Crystal record: CaGaBSnO6 (R3)

CaGaBSnO6 was modelled from CaB2SnO6 (R-3) by replacing 50% of the B by Ga in an ordered pattern.

Method
We optimised the atoms and lattice with plane-wave r2SCAN in our DFT code, keeping the symmetry. We then ran G0W0@r2SCAN (VASP) on the result. For comparison we relaxed it with PBEsol (our DFT code) and the machine-learned potential SevenNet-0.

Computing times, on virtual CPUs of a shared Intel Xeon server
Method | k-points | One run
r2SCAN (our DFT code) | 6×6×6 | 86 s on 1 CPU
PBEsol (our DFT code) | 6×6×6 | 57 s on 1 CPU
r2SCAN+D3(BJ)-ATM (our DFT code) | 6×6×6 | 1.8 min on 1 CPU
HISS (our DFT code) | 3×3×3 | 2.9 min on 2 CPUs
HSE06 (VASP) | 3×3×3 | not given
G0W0@r2SCAN (VASP) | 4×4×4 | not given
evGW0@PBEsol (VASP) | 3×3×3 | not given
SevenNet-0 | n/a | under 1 s on 1 CPU
One run is the wall time to compute the 10-atom cell from scratch, at fixed geometry with those k-points, plus any analysis of its bands, orbitals and charges, which differs between methods. Semilocal runs correct the energies, forces and stresses of HISS (our DFT code) and HSE06 (VASP) for a coarse k-mesh, and a single run's time leaves them out.

The G0W0@r2SCAN gap is rough, as its basis and k-mesh aren't fully converged.

Structure
The crystal is trigonal, R3 (No. 146, hexagonal axes), with a = 5.108 Å, c = 15.961 Å. Its sites are Ga 3a (0, 0, 0.7643); B 3a (0, 0, 0.2389); O 9b (0.0190, 0.3533, 0.0906), 9b (0.2578, 0.2879, 0.2417); Ca 3a (0, 0, 0.9977); Sn 3a (0, 0, 0.5021). Ca has 6 O at 2.30 to 2.44 Å; Ga has 3 O at 1.75 Å; Sn has 6 O at 2.03 to 2.12 Å.

Properties
Property | Method and value
Band gap (eV) | r2SCAN gives 3.53, G0W0@r2SCAN gives 5.18, PBEsol gives 2.82
Formation energy (eV/atom) | r2SCAN gives −2.314, PBEsol gives −2.173, SevenNet-0 gives −2.160
Volume per atom (Å³) | r2SCAN gives 12.02, PBEsol gives 12.01, SevenNet-0 gives 12.52
Mean static permittivity | r2SCAN gives 11.2, PBEsol gives 12.6
Bulk modulus (GPa) | PBEsol gives 107, SevenNet-0 gives 96
Harmonic-mean electron mass (m_e) | r2SCAN gives 0.458, PBEsol gives 0.445

In r2SCAN the gap is direct. The self-consistent evGW0@PBEsol in the program VASP gives a band gap of 5.25 eV.

Stability
At 0 K, r2SCAN finds no imaginary vibration at the zone centre.